Relaxed structures: C10H7F2N3O

Hydrostatic pressure was applied to C10H7F2N3O. The atoms and the lattice relaxed at each pressure.

C10H7F2N3O (P-1), relaxed in HSE06+D3 (VASP):
{"group": "P-1", "cell": {"a": 4.681, "b": 9.726, "c": 10.636, "alpha": 77.71, "beta": 81.27, "gamma": 87.95}, "sites": [["C", "2i", 0.0657, 0.3116, 0.2587], ["C", "2i", 0.0938, 0.7601, 0.9581], ["C", "2i", 0.1063, 0.1615, 0.1104], ["C", "2i", 0.1364, 0.6037, 0.8057], ["C", "2i", 0.1708, 0.4207, 0.6609], ["C", "2i", 0.1897, 0.1941, 0.2194], ["C", "2i", 0.2118, 0.6437, 0.915], ["C", "2i", 0.2192, 0.1595, 0.6895], ["C", "2i", 0.2751, 0.476, 0.7686], ["C", "2i", 0.391, 0.8441, 0.4351], ["F", "2i", 0.1498, 0.3421, 0.365], ["F", "2i", 0.2279, 0.0484, 0.0694], ["H", "2i", 0.0208, 0.1338, 0.7555], ["H", "2i", 0.0624, 0.596, 0.3177], ["H", "2i", 0.1578, 0.7901, 0.0419], ["H", "2i", 0.2057, 0.882, 0.4916], ["H", "2i", 0.2153, 0.5001, 0.5708], ["H", "2i", 0.3485, 0.131, 0.2709], ["H", "2i", 0.3672, 0.5807, 0.9677], ["N", "2i", 0.31, 0.2916, 0.6411], ["N", "2i", 0.4032, 0.0701, 0.6431], ["N", "2i", 0.4377, 0.7091, 0.4386], ["O", "2i", 0.4685, 0.4156, 0.824]]}

C10H7F2N3O (P-1), relaxed in rVV10 (our DFT code):
{"group": "P-1", "cell": {"a": 4.624, "b": 9.705, "c": 10.55, "alpha": 77.26, "beta": 81.01, "gamma": 88.76}, "sites": [["C", "2i", 0.0682, 0.3104, 0.259], ["C", "2i", 0.0919, 0.762, 0.9612], ["C", "2i", 0.1107, 0.1598, 0.1089], ["C", "2i", 0.1364, 0.6044, 0.8068], ["C", "2i", 0.1652, 0.42, 0.6615], ["C", "2i", 0.1944, 0.1924, 0.2199], ["C", "2i", 0.2097, 0.1551, 0.6904], ["C", "2i", 0.2125, 0.6452, 0.9179], ["C", "2i", 0.2753, 0.4761, 0.77], ["C", "2i", 0.3903, 0.8463, 0.437], ["F", "2i", 0.1539, 0.3416, 0.3678], ["F", "2i", 0.2366, 0.0459, 0.067], ["H", "2i", 0.0064, 0.1279, 0.7576], ["H", "2i", 0.0728, 0.5985, 0.3152], ["H", "2i", 0.1556, 0.7925, 0.0462], ["H", "2i", 0.2025, 0.8835, 0.4949], ["H", "2i", 0.211, 0.5006, 0.5692], ["H", "2i", 0.3547, 0.1291, 0.2725], ["H", "2i", 0.3694, 0.5823, 0.9719], ["N", "2i", 0.3055, 0.2897, 0.6415], ["N", "2i", 0.3963, 0.0655, 0.6425], ["N", "2i", 0.4336, 0.7092, 0.4404], ["O", "2i", 0.4728, 0.4155, 0.8259]]}

C10H7F2N3O (P-1), relaxed in r2SCAN+D3(BJ) (our DFT code):
{"group": "P-1", "cell": {"a": 4.635, "b": 9.704, "c": 10.514, "alpha": 77.63, "beta": 80.91, "gamma": 88.66}, "sites": [["C", "2i", 0.0651, 0.312, 0.2598], ["C", "2i", 0.0933, 0.76, 0.9603], ["C", "2i", 0.1081, 0.1623, 0.109], ["C", "2i", 0.1381, 0.6036, 0.8054], ["C", "2i", 0.1657, 0.4196, 0.6606], ["C", "2i", 0.1902, 0.1946, 0.2201], ["C", "2i", 0.2101, 0.157, 0.6892], ["C", "2i", 0.2133, 0.6441, 0.9163], ["C", "2i", 0.2761, 0.4759, 0.7683], ["C", "2i", 0.3914, 0.845, 0.4361], ["F", "2i", 0.1481, 0.3429, 0.3674], ["F", "2i", 0.2319, 0.0504, 0.0668], ["H", "2i", 0.0071, 0.1305, 0.7551], ["H", "2i", 0.0701, 0.5984, 0.3155], ["H", "2i", 0.1557, 0.7902, 0.0453], ["H", "2i", 0.2031, 0.8823, 0.4928], ["H", "2i", 0.2098, 0.4987, 0.5688], ["H", "2i", 0.3493, 0.1319, 0.272], ["H", "2i", 0.3694, 0.5815, 0.9693], ["N", "2i", 0.3047, 0.2902, 0.6406], ["N", "2i", 0.3969, 0.0679, 0.6424], ["N", "2i", 0.4362, 0.7092, 0.4397], ["O", "2i", 0.4714, 0.4162, 0.8233]]}

C10H7F2N3O (P-1), relaxed in r2SCAN+rVV10 (our DFT code):
{"group": "P-1", "cell": {"a": 4.649, "b": 9.676, "c": 10.362, "alpha": 77.26, "beta": 80.59, "gamma": 89.03}, "sites": [["C", "2i", 0.0637, 0.3139, 0.2607], ["C", "2i", 0.0957, 0.7588, 0.9617], ["C", "2i", 0.1075, 0.1646, 0.1075], ["C", "2i", 0.1405, 0.6026, 0.8046], ["C", "2i", 0.165, 0.4168, 0.6599], ["C", "2i", 0.1899, 0.1972, 0.2198], ["C", "2i", 0.2079, 0.1533, 0.6906], ["C", "2i", 0.2165, 0.6434, 0.9166], ["C", "2i", 0.2777, 0.4749, 0.7672], ["C", "2i", 0.3915, 0.8478, 0.4352], ["F", "2i", 0.1469, 0.3452, 0.3694], ["F", "2i", 0.2335, 0.0539, 0.0636], ["H", "2i", 0.0032, 0.1262, 0.757], ["H", "2i", 0.0706, 0.6023, 0.3141], ["H", "2i", 0.159, 0.7893, 0.0475], ["H", "2i", 0.2019, 0.8847, 0.4921], ["H", "2i", 0.2078, 0.4961, 0.5656], ["H", "2i", 0.3504, 0.1353, 0.2717], ["H", "2i", 0.3734, 0.5814, 0.9698], ["N", "2i", 0.3037, 0.2872, 0.6406], ["N", "2i", 0.3953, 0.0641, 0.6444], ["N", "2i", 0.4358, 0.7114, 0.44], ["O", "2i", 0.4741, 0.4161, 0.8221]]}

C10H7F2N3O (P-1), at 0.5 GPa, relaxed in HSE06+D3 (VASP):
{"group": "P-1", "cell": {"a": 4.614, "b": 9.662, "c": 10.515, "alpha": 77.48, "beta": 81.1, "gamma": 88.24}, "sites": [["C", "2i", 0.0678, 0.3108, 0.2588], ["C", "2i", 0.093, 0.7612, 0.9603], ["C", "2i", 0.1096, 0.1604, 0.109], ["C", "2i", 0.1363, 0.604, 0.8065], ["C", "2i", 0.1698, 0.4201, 0.6609], ["C", "2i", 0.1932, 0.1929, 0.2194], ["C", "2i", 0.2125, 0.6443, 0.9169], ["C", "2i", 0.2175, 0.1573, 0.6905], ["C", "2i", 0.2756, 0.4757, 0.7695], ["C", "2i", 0.3861, 0.8455, 0.4358], ["F", "2i", 0.1528, 0.3416, 0.3663], ["F", "2i", 0.2336, 0.0471, 0.0674], ["H", "2i", 0.0157, 0.131, 0.7573], ["H", "2i", 0.0668, 0.5973, 0.317], ["H", "2i", 0.158, 0.7914, 0.0448], ["H", "2i", 0.198, 0.8832, 0.4929], ["H", "2i", 0.2154, 0.5003, 0.5695], ["H", "2i", 0.3538, 0.1294, 0.2715], ["H", "2i", 0.3696, 0.5813, 0.9703], ["N", "2i", 0.3108, 0.2905, 0.6413], ["N", "2i", 0.4038, 0.0676, 0.6435], ["N", "2i", 0.4326, 0.7096, 0.4393], ["O", "2i", 0.4708, 0.4148, 0.8257]]}

C10H7F2N3O (P-1), at 0.5 GPa, relaxed in rVV10 (our DFT code):
{"group": "P-1", "cell": {"a": 4.606, "b": 9.648, "c": 10.361, "alpha": 76.73, "beta": 80.59, "gamma": 89.01}, "sites": [["C", "2i", 0.069, 0.3104, 0.2593], ["C", "2i", 0.0929, 0.7616, 0.964], ["C", "2i", 0.1129, 0.1607, 0.106], ["C", "2i", 0.1376, 0.6045, 0.8067], ["C", "2i", 0.1625, 0.4184, 0.6612], ["C", "2i", 0.197, 0.1928, 0.2188], ["C", "2i", 0.2022, 0.1518, 0.6915], ["C", "2i", 0.215, 0.6452, 0.9192], ["C", "2i", 0.2757, 0.4758, 0.7695], ["C", "2i", 0.3916, 0.8494, 0.4365], ["F", "2i", 0.1552, 0.3413, 0.3698], ["F", "2i", 0.2421, 0.0479, 0.0619], ["H", "2i", 0.0048, 0.8756, 0.2409], ["H", "2i", 0.0768, 0.6009, 0.3132], ["H", "2i", 0.1579, 0.792, 0.0501], ["H", "2i", 0.2017, 0.8868, 0.4947], ["H", "2i", 0.2077, 0.4995, 0.5661], ["H", "2i", 0.3597, 0.1299, 0.2713], ["H", "2i", 0.3733, 0.5825, 0.9736], ["N", "2i", 0.3023, 0.2873, 0.6419], ["N", "2i", 0.3899, 0.0617, 0.6437], ["N", "2i", 0.4327, 0.7114, 0.4403], ["O", "2i", 0.4752, 0.4153, 0.8255]]}

C10H7F2N3O (P-1), at 0.5 GPa, relaxed in r2SCAN+D3(BJ) (our DFT code):
{"group": "P-1", "cell": {"a": 4.629, "b": 9.649, "c": 10.263, "alpha": 76.85, "beta": 80.21, "gamma": 88.72}, "sites": [["C", "2i", 0.0658, 0.3121, 0.2601], ["C", "2i", 0.0963, 0.7599, 0.9632], ["C", "2i", 0.1091, 0.163, 0.1058], ["C", "2i", 0.1399, 0.6036, 0.8052], ["C", "2i", 0.1629, 0.4174, 0.6604], ["C", "2i", 0.1924, 0.195, 0.2188], ["C", "2i", 0.2028, 0.1529, 0.6907], ["C", "2i", 0.2174, 0.6443, 0.9176], ["C", "2i", 0.2768, 0.4753, 0.7678], ["C", "2i", 0.3917, 0.8487, 0.4357], ["F", "2i", 0.1502, 0.3429, 0.3694], ["F", "2i", 0.2364, 0.0524, 0.061], ["H", "2i", 0.0044, 0.874, 0.243], ["H", "2i", 0.0736, 0.6014, 0.3124], ["H", "2i", 0.1609, 0.79, 0.0494], ["H", "2i", 0.2008, 0.886, 0.4929], ["H", "2i", 0.2057, 0.4971, 0.5648], ["H", "2i", 0.3544, 0.1327, 0.2706], ["H", "2i", 0.3753, 0.5818, 0.9708], ["N", "2i", 0.3018, 0.2871, 0.6412], ["N", "2i", 0.3911, 0.0633, 0.6438], ["N", "2i", 0.4347, 0.7119, 0.4397], ["O", "2i", 0.4742, 0.4158, 0.8228]]}

C10H7F2N3O (P-1), at 0.5 GPa, relaxed in r2SCAN+rVV10 (our DFT code):
{"group": "P-1", "cell": {"a": 4.627, "b": 9.604, "c": 10.189, "alpha": 76.72, "beta": 80.19, "gamma": 89.25}, "sites": [["C", "2i", 0.0648, 0.3131, 0.2606], ["C", "2i", 0.0966, 0.7588, 0.965], ["C", "2i", 0.11, 0.1649, 0.1039], ["C", "2i", 0.1415, 0.6032, 0.8049], ["C", "2i", 0.1625, 0.4156, 0.6598], ["C", "2i", 0.1928, 0.1967, 0.2181], ["C", "2i", 0.2017, 0.1499, 0.6919], ["C", "2i", 0.2187, 0.6438, 0.9182], ["C", "2i", 0.2782, 0.4749, 0.767], ["C", "2i", 0.3918, 0.8505, 0.4347], ["F", "2i", 0.1485, 0.3438, 0.3709], ["F", "2i", 0.2394, 0.0552, 0.0577], ["H", "2i", 0.0065, 0.8777, 0.2412], ["H", "2i", 0.0745, 0.6042, 0.312], ["H", "2i", 0.1611, 0.789, 0.0519], ["H", "2i", 0.2, 0.8875, 0.4919], ["H", "2i", 0.205, 0.4957, 0.5629], ["H", "2i", 0.3557, 0.1349, 0.2699], ["H", "2i", 0.3771, 0.5817, 0.9716], ["N", "2i", 0.3011, 0.2851, 0.6412], ["N", "2i", 0.3904, 0.0602, 0.6456], ["N", "2i", 0.4346, 0.7131, 0.4399], ["O", "2i", 0.4765, 0.416, 0.8219]]}

C10H7F2N3O (P-1), at 1 GPa, relaxed in HSE06+D3 (VASP):
{"group": "P-1", "cell": {"a": 4.624, "b": 9.597, "c": 10.298, "alpha": 76.69, "beta": 80.63, "gamma": 88.45}, "sites": [["C", "2i", 0.0678, 0.3108, 0.2592], ["C", "2i", 0.0949, 0.7605, 0.9633], ["C", "2i", 0.1117, 0.162, 0.1054], ["C", "2i", 0.1385, 0.6044, 0.806], ["C", "2i", 0.1669, 0.4184, 0.6605], ["C", "2i", 0.1958, 0.1939, 0.2177], ["C", "2i", 0.2084, 0.1533, 0.6917], ["C", "2i", 0.2161, 0.6445, 0.9179], ["C", "2i", 0.2771, 0.4757, 0.7685], ["C", "2i", 0.3897, 0.8491, 0.4345], ["F", "2i", 0.1527, 0.3409, 0.3687], ["F", "2i", 0.2392, 0.0502, 0.0614], ["H", "2i", 0.0031, 0.1266, 0.7585], ["H", "2i", 0.0696, 0.5999, 0.3142], ["H", "2i", 0.1613, 0.7904, 0.0489], ["H", "2i", 0.2, 0.8869, 0.4917], ["H", "2i", 0.2109, 0.4991, 0.5657], ["H", "2i", 0.3591, 0.131, 0.2695], ["H", "2i", 0.375, 0.5817, 0.9714], ["N", "2i", 0.3065, 0.2877, 0.6421], ["N", "2i", 0.3951, 0.0631, 0.6451], ["N", "2i", 0.4333, 0.7121, 0.4384], ["O", "2i", 0.4748, 0.4155, 0.8242]]}

C10H7F2N3O (P-1), at 1 GPa, relaxed in rVV10 (our DFT code):
{"group": "P-1", "cell": {"a": 4.602, "b": 9.609, "c": 10.187, "alpha": 76.32, "beta": 80.04, "gamma": 89.1}, "sites": [["C", "2i", 0.0689, 0.3105, 0.2594], ["C", "2i", 0.0961, 0.7613, 0.9664], ["C", "2i", 0.1127, 0.1617, 0.1029], ["C", "2i", 0.1394, 0.6044, 0.8065], ["C", "2i", 0.1607, 0.4168, 0.6604], ["C", "2i", 0.1977, 0.1934, 0.2171], ["C", "2i", 0.1977, 0.1489, 0.6927], ["C", "2i", 0.2186, 0.6452, 0.92], ["C", "2i", 0.2763, 0.4753, 0.7687], ["C", "2i", 0.3904, 0.8522, 0.4356], ["F", "2i", 0.1562, 0.3412, 0.371], ["F", "2i", 0.2444, 0.05, 0.0564], ["H", "2i", 0.0125, 0.8786, 0.2395], ["H", "2i", 0.0791, 0.6031, 0.3117], ["H", "2i", 0.1628, 0.7915, 0.0533], ["H", "2i", 0.1981, 0.8898, 0.4938], ["H", "2i", 0.2055, 0.4981, 0.5628], ["H", "2i", 0.3624, 0.1307, 0.2693], ["H", "2i", 0.3781, 0.5825, 0.9742], ["N", "2i", 0.3005, 0.2851, 0.6419], ["N", "2i", 0.3873, 0.0583, 0.6455], ["N", "2i", 0.431, 0.7136, 0.4405], ["O", "2i", 0.4769, 0.4149, 0.8245]]}

C10H7F2N3O (P-1), at 1 GPa, relaxed in r2SCAN+D3(BJ) (our DFT code):
{"group": "P-1", "cell": {"a": 4.603, "b": 9.58, "c": 10.137, "alpha": 76.44, "beta": 80.03, "gamma": 89.06}, "sites": [["C", "2i", 0.0664, 0.3116, 0.2604], ["C", "2i", 0.0964, 0.7596, 0.9657], ["C", "2i", 0.1114, 0.1635, 0.1033], ["C", "2i", 0.1409, 0.604, 0.8052], ["C", "2i", 0.1611, 0.4163, 0.6602], ["C", "2i", 0.1947, 0.1949, 0.2178], ["C", "2i", 0.1974, 0.1498, 0.6918], ["C", "2i", 0.2189, 0.6443, 0.9188], ["C", "2i", 0.2776, 0.4752, 0.7675], ["C", "2i", 0.3924, 0.8511, 0.4353], ["F", "2i", 0.151, 0.342, 0.371], ["F", "2i", 0.2419, 0.0539, 0.0567], ["H", "2i", 0.0125, 0.8776, 0.2415], ["H", "2i", 0.0769, 0.6032, 0.3111], ["H", "2i", 0.1616, 0.7893, 0.0529], ["H", "2i", 0.2, 0.8884, 0.4928], ["H", "2i", 0.204, 0.4967, 0.5626], ["H", "2i", 0.3585, 0.1327, 0.2697], ["H", "2i", 0.3779, 0.5817, 0.9724], ["N", "2i", 0.2998, 0.2852, 0.6417], ["N", "2i", 0.3865, 0.0598, 0.6447], ["N", "2i", 0.4338, 0.7134, 0.4395], ["O", "2i", 0.4768, 0.4157, 0.8226]]}

C10H7F2N3O (P-1), at 1 GPa, relaxed in r2SCAN+rVV10 (our DFT code):
{"group": "P-1", "cell": {"a": 4.607, "b": 9.544, "c": 10.061, "alpha": 76.33, "beta": 79.88, "gamma": 89.49}, "sites": [["C", "2i", 0.0655, 0.3126, 0.2605], ["C", "2i", 0.0974, 0.7586, 0.9675], ["C", "2i", 0.1117, 0.1653, 0.1011], ["C", "2i", 0.1423, 0.6035, 0.8049], ["C", "2i", 0.1605, 0.4146, 0.6596], ["C", "2i", 0.1947, 0.1964, 0.2167], ["C", "2i", 0.1968, 0.147, 0.693], ["C", "2i", 0.2204, 0.6438, 0.9194], ["C", "2i", 0.2785, 0.4748, 0.7667], ["C", "2i", 0.3919, 0.8528, 0.4342], ["F", "2i", 0.1496, 0.3428, 0.3721], ["F", "2i", 0.2438, 0.0566, 0.053], ["H", "2i", 0.0142, 0.8811, 0.2399], ["H", "2i", 0.0778, 0.6058, 0.3107], ["H", "2i", 0.1629, 0.7884, 0.0554], ["H", "2i", 0.1983, 0.8897, 0.4917], ["H", "2i", 0.2034, 0.4952, 0.5606], ["H", "2i", 0.3594, 0.1347, 0.2684], ["H", "2i", 0.3799, 0.5815, 0.9729], ["N", "2i", 0.299, 0.2833, 0.6416], ["N", "2i", 0.3866, 0.057, 0.6467], ["N", "2i", 0.4336, 0.7145, 0.4398], ["O", "2i", 0.4782, 0.4158, 0.8216]]}

C10H7F2N3O (P-1), at 1.5 GPa, relaxed in HSE06+D3 (VASP):
{"group": "P-1", "cell": {"a": 4.616, "b": 9.541, "c": 10.156, "alpha": 76.18, "beta": 80.33, "gamma": 88.69}, "sites": [["C", "2i", 0.0681, 0.3106, 0.259], ["C", "2i", 0.0969, 0.7597, 0.966], ["C", "2i", 0.1126, 0.1632, 0.1021], ["C", "2i", 0.1399, 0.6045, 0.8061], ["C", "2i", 0.1644, 0.417, 0.6606], ["C", "2i", 0.1974, 0.1944, 0.2159], ["C", "2i", 0.2028, 0.1502, 0.6925], ["C", "2i", 0.2188, 0.6442, 0.9191], ["C", "2i", 0.2778, 0.4756, 0.768], ["C", "2i", 0.3915, 0.8512, 0.4344], ["F", "2i", 0.1535, 0.3401, 0.3698], ["F", "2i", 0.2427, 0.0527, 0.0558], ["H", "2i", 0.0048, 0.8771, 0.2403], ["H", "2i", 0.0725, 0.6022, 0.3119], ["H", "2i", 0.1649, 0.7893, 0.0523], ["H", "2i", 0.2009, 0.8888, 0.4922], ["H", "2i", 0.2071, 0.4984, 0.5634], ["H", "2i", 0.3625, 0.1316, 0.2674], ["H", "2i", 0.3788, 0.5814, 0.9726], ["N", "2i", 0.3037, 0.2857, 0.6426], ["N", "2i", 0.3901, 0.0598, 0.6456], ["N", "2i", 0.4338, 0.7135, 0.4384], ["O", "2i", 0.4775, 0.4157, 0.8234]]}

C10H7F2N3O (P-1), at 1.5 GPa, relaxed in rVV10 (our DFT code):
{"group": "P-1", "cell": {"a": 4.585, "b": 9.562, "c": 10.081, "alpha": 76.03, "beta": 79.81, "gamma": 89.33}, "sites": [["C", "2i", 0.0691, 0.3103, 0.2594], ["C", "2i", 0.0976, 0.7609, 0.9684], ["C", "2i", 0.1134, 0.1623, 0.1005], ["C", "2i", 0.1405, 0.6046, 0.8063], ["C", "2i", 0.1592, 0.4159, 0.66], ["C", "2i", 0.1939, 0.1466, 0.6937], ["C", "2i", 0.1989, 0.1935, 0.216], ["C", "2i", 0.2207, 0.6452, 0.9207], ["C", "2i", 0.2767, 0.4752, 0.7683], ["C", "2i", 0.3903, 0.8541, 0.4352], ["F", "2i", 0.1571, 0.3407, 0.3721], ["F", "2i", 0.2472, 0.0515, 0.0524], ["H", "2i", 0.0186, 0.8812, 0.2383], ["H", "2i", 0.0818, 0.6045, 0.3108], ["H", "2i", 0.1654, 0.7909, 0.056], ["H", "2i", 0.1965, 0.8917, 0.4934], ["H", "2i", 0.2042, 0.4976, 0.5608], ["H", "2i", 0.3651, 0.1309, 0.2679], ["H", "2i", 0.3811, 0.5824, 0.975], ["N", "2i", 0.2989, 0.2836, 0.6421], ["N", "2i", 0.3844, 0.0557, 0.6466], ["N", "2i", 0.43, 0.7147, 0.4405], ["O", "2i", 0.4785, 0.4146, 0.8241]]}

C10H7F2N3O (P-1), at 1.5 GPa, relaxed in r2SCAN+D3(BJ) (our DFT code):
{"group": "P-1", "cell": {"a": 4.584, "b": 9.528, "c": 10.024, "alpha": 76.13, "beta": 79.78, "gamma": 89.31}, "sites": [["C", "2i", 0.0667, 0.3112, 0.2605], ["C", "2i", 0.0976, 0.7593, 0.968], ["C", "2i", 0.1125, 0.1641, 0.1007], ["C", "2i", 0.142, 0.6042, 0.8052], ["C", "2i", 0.1596, 0.4154, 0.6598], ["C", "2i", 0.1934, 0.1473, 0.6928], ["C", "2i", 0.196, 0.1948, 0.2166], ["C", "2i", 0.2209, 0.6443, 0.9198], ["C", "2i", 0.2782, 0.4751, 0.7671], ["C", "2i", 0.3922, 0.8532, 0.4348], ["F", "2i", 0.1517, 0.3413, 0.3722], ["F", "2i", 0.2452, 0.0552, 0.0523], ["H", "2i", 0.019, 0.8804, 0.2403], ["H", "2i", 0.0796, 0.6046, 0.3102], ["H", "2i", 0.1637, 0.7887, 0.0559], ["H", "2i", 0.1982, 0.8905, 0.4924], ["H", "2i", 0.2029, 0.4963, 0.5605], ["H", "2i", 0.3614, 0.1327, 0.2683], ["H", "2i", 0.3808, 0.5816, 0.9735], ["N", "2i", 0.2982, 0.2836, 0.642], ["N", "2i", 0.3836, 0.057, 0.6459], ["N", "2i", 0.4327, 0.7146, 0.4396], ["O", "2i", 0.4786, 0.4156, 0.8222]]}

C10H7F2N3O (P-1), at 1.5 GPa, relaxed in r2SCAN+rVV10 (our DFT code):
{"group": "P-1", "cell": {"a": 4.575, "b": 9.51, "c": 9.968, "alpha": 76.08, "beta": 79.63, "gamma": 89.6}, "sites": [["C", "2i", 0.0664, 0.3116, 0.2608], ["C", "2i", 0.0981, 0.7591, 0.9689], ["C", "2i", 0.1127, 0.1648, 0.0997], ["C", "2i", 0.1426, 0.604, 0.8049], ["C", "2i", 0.1588, 0.4144, 0.6592], ["C", "2i", 0.192, 0.1457, 0.6934], ["C", "2i", 0.1961, 0.1954, 0.2164], ["C", "2i", 0.2217, 0.6442, 0.9201], ["C", "2i", 0.2783, 0.4748, 0.7666], ["C", "2i", 0.3918, 0.8542, 0.4344], ["F", "2i", 0.1516, 0.3418, 0.3731], ["F", "2i", 0.2467, 0.0565, 0.0503], ["H", "2i", 0.022, 0.8822, 0.2393], ["H", "2i", 0.0814, 0.6061, 0.3101], ["H", "2i", 0.1645, 0.7886, 0.0574], ["H", "2i", 0.1964, 0.8913, 0.4921], ["H", "2i", 0.2027, 0.4955, 0.5589], ["H", "2i", 0.3623, 0.1336, 0.2681], ["H", "2i", 0.3819, 0.5816, 0.974], ["N", "2i", 0.2975, 0.2826, 0.6418], ["N", "2i", 0.3828, 0.0553, 0.6469], ["N", "2i", 0.4319, 0.7153, 0.44], ["O", "2i", 0.479, 0.4155, 0.8219]]}

C10H7F2N3O (P-1), at 2 GPa, relaxed in HSE06+D3 (VASP):
{"group": "P-1", "cell": {"a": 4.597, "b": 9.501, "c": 10.048, "alpha": 75.95, "beta": 80.0, "gamma": 88.85}, "sites": [["C", "2i", 0.0681, 0.3104, 0.259], ["C", "2i", 0.0991, 0.7596, 0.9677], ["C", "2i", 0.1125, 0.1636, 0.0999], ["C", "2i", 0.1412, 0.6046, 0.8059], ["C", "2i", 0.163, 0.416, 0.66], ["C", "2i", 0.1981, 0.1944, 0.2147], ["C", "2i", 0.2003, 0.148, 0.6937], ["C", "2i", 0.2214, 0.6442, 0.9197], ["C", "2i", 0.2782, 0.4752, 0.7674], ["C", "2i", 0.3902, 0.8531, 0.4343], ["F", "2i", 0.1545, 0.3397, 0.3706], ["F", "2i", 0.2443, 0.0538, 0.052], ["H", "2i", 0.0092, 0.8794, 0.2384], ["H", "2i", 0.0752, 0.6036, 0.311], ["H", "2i", 0.1685, 0.789, 0.0546], ["H", "2i", 0.1979, 0.8908, 0.4923], ["H", "2i", 0.2058, 0.4978, 0.5613], ["H", "2i", 0.3646, 0.1317, 0.266], ["H", "2i", 0.3822, 0.5813, 0.9732], ["N", "2i", 0.3026, 0.2843, 0.6424], ["N", "2i", 0.389, 0.0573, 0.647], ["N", "2i", 0.4324, 0.7146, 0.4392], ["O", "2i", 0.4787, 0.4151, 0.8228]]}

C10H7F2N3O (P-1), at 2 GPa, relaxed in rVV10 (our DFT code):
{"group": "P-1", "cell": {"a": 4.569, "b": 9.508, "c": 10.0, "alpha": 75.76, "beta": 79.73, "gamma": 89.66}, "sites": [["C", "2i", 0.0687, 0.3097, 0.2595], ["C", "2i", 0.0984, 0.7601, 0.9706], ["C", "2i", 0.1144, 0.1633, 0.0979], ["C", "2i", 0.142, 0.605, 0.8061], ["C", "2i", 0.1577, 0.4153, 0.6597], ["C", "2i", 0.19, 0.1442, 0.6946], ["C", "2i", 0.1997, 0.1935, 0.2147], ["C", "2i", 0.2225, 0.6449, 0.9216], ["C", "2i", 0.2777, 0.4754, 0.7676], ["C", "2i", 0.3912, 0.8557, 0.4346], ["F", "2i", 0.1566, 0.3393, 0.3734], ["F", "2i", 0.2505, 0.0536, 0.0479], ["H", "2i", 0.0243, 0.884, 0.2372], ["H", "2i", 0.0841, 0.6058, 0.3099], ["H", "2i", 0.1667, 0.7894, 0.059], ["H", "2i", 0.1964, 0.8932, 0.4929], ["H", "2i", 0.2027, 0.4975, 0.5591], ["H", "2i", 0.3672, 0.131, 0.2664], ["H", "2i", 0.3835, 0.5819, 0.9759], ["N", "2i", 0.297, 0.2823, 0.6424], ["N", "2i", 0.3811, 0.0531, 0.6477], ["N", "2i", 0.43, 0.7155, 0.4404], ["O", "2i", 0.4809, 0.415, 0.8232]]}

C10H7F2N3O (P-1), at 2 GPa, relaxed in r2SCAN+D3(BJ) (our DFT code):
{"group": "P-1", "cell": {"a": 4.573, "b": 9.483, "c": 9.92, "alpha": 75.87, "beta": 79.5, "gamma": 89.47}, "sites": [["C", "2i", 0.0666, 0.3109, 0.2603], ["C", "2i", 0.0996, 0.759, 0.9701], ["C", "2i", 0.1126, 0.1646, 0.098], ["C", "2i", 0.1432, 0.6044, 0.8051], ["C", "2i", 0.1586, 0.4145, 0.6593], ["C", "2i", 0.1906, 0.145, 0.6938], ["C", "2i", 0.1968, 0.1948, 0.2151], ["C", "2i", 0.2233, 0.6443, 0.9206], ["C", "2i", 0.2788, 0.475, 0.7665], ["C", "2i", 0.3913, 0.8551, 0.4342], ["F", "2i", 0.1523, 0.3405, 0.373], ["F", "2i", 0.2472, 0.0566, 0.0478], ["H", "2i", 0.0238, 0.883, 0.239], ["H", "2i", 0.0815, 0.6059, 0.3096], ["H", "2i", 0.1669, 0.7882, 0.0586], ["H", "2i", 0.1957, 0.8925, 0.4918], ["H", "2i", 0.2023, 0.4957, 0.5584], ["H", "2i", 0.3637, 0.1328, 0.2664], ["H", "2i", 0.384, 0.5815, 0.9741], ["N", "2i", 0.2971, 0.2821, 0.6421], ["N", "2i", 0.3819, 0.0543, 0.6473], ["N", "2i", 0.4314, 0.7159, 0.4396], ["O", "2i", 0.4802, 0.4154, 0.8216]]}

C10H7F2N3O (P-1), at 2 GPa, relaxed in r2SCAN+rVV10 (our DFT code):
{"group": "P-1", "cell": {"a": 4.566, "b": 9.461, "c": 9.872, "alpha": 75.79, "beta": 79.4, "gamma": 89.79}, "sites": [["C", "2i", 0.0663, 0.3112, 0.2607], ["C", "2i", 0.0997, 0.7587, 0.9711], ["C", "2i", 0.1133, 0.1654, 0.097], ["C", "2i", 0.1439, 0.6044, 0.8047], ["C", "2i", 0.158, 0.4137, 0.6588], ["C", "2i", 0.189, 0.1434, 0.6944], ["C", "2i", 0.197, 0.1954, 0.2149], ["C", "2i", 0.2239, 0.6442, 0.9209], ["C", "2i", 0.2791, 0.4749, 0.766], ["C", "2i", 0.3915, 0.856, 0.4336], ["F", "2i", 0.1518, 0.3408, 0.3741], ["F", "2i", 0.2492, 0.058, 0.0458], ["H", "2i", 0.0268, 0.8849, 0.2382], ["H", "2i", 0.083, 0.6073, 0.3094], ["H", "2i", 0.167, 0.7878, 0.0602], ["H", "2i", 0.1948, 0.8932, 0.4912], ["H", "2i", 0.2022, 0.4951, 0.5569], ["H", "2i", 0.3646, 0.1336, 0.2663], ["H", "2i", 0.3848, 0.5815, 0.9746], ["N", "2i", 0.2964, 0.2811, 0.6421], ["N", "2i", 0.3806, 0.0527, 0.6483], ["N", "2i", 0.431, 0.7164, 0.4398], ["O", "2i", 0.481, 0.4156, 0.8211]]}
